Relaxed structures: Nb

The outermost plane of Nb on both faces of a (110) film of Nb was replaced by Fe, Ag or Ta. The film has 5 atoms in its cell. They relaxed, at the in-plane lattice that an earlier step gave it.

A (110) film of Nb, about 12 Å thick, with Fe for the outermost Nb, spin-polarized, relaxed in PBE (GPAW):
5
Lattice="2.8622 0 0 -0.9541 2.6985 0 0 0 22.1533" pbc="T T F"
Fe 0.954 1.349 6.804
Nb 0 0 8.716
Nb 0.954 1.349 11.077
Nb 0 0 13.437
Fe 0.954 1.349 15.349

A (110) film of Nb, about 12 Å thick, with Ag for the outermost Nb, relaxed in PBE (GPAW):
5
Lattice="2.8622 0 0 -0.9541 2.6985 0 0 0 22.1533" pbc="T T F"
Ag 0.954 1.349 6.423
Nb 0 0 8.791
Nb 0.954 1.349 11.077
Nb 0 0 13.362
Ag 0.954 1.349 15.73

A (110) film of Nb, about 12 Å thick, with Ta for the outermost Nb, relaxed in PBE (GPAW):
5
Lattice="2.8622 0 0 -0.9541 2.6985 0 0 0 22.1533" pbc="T T F"
Ta 0.954 1.349 6.499
Nb 0 0 8.74
Nb 0.954 1.349 11.077
Nb 0 0 13.413
Ta 0.954 1.349 15.654
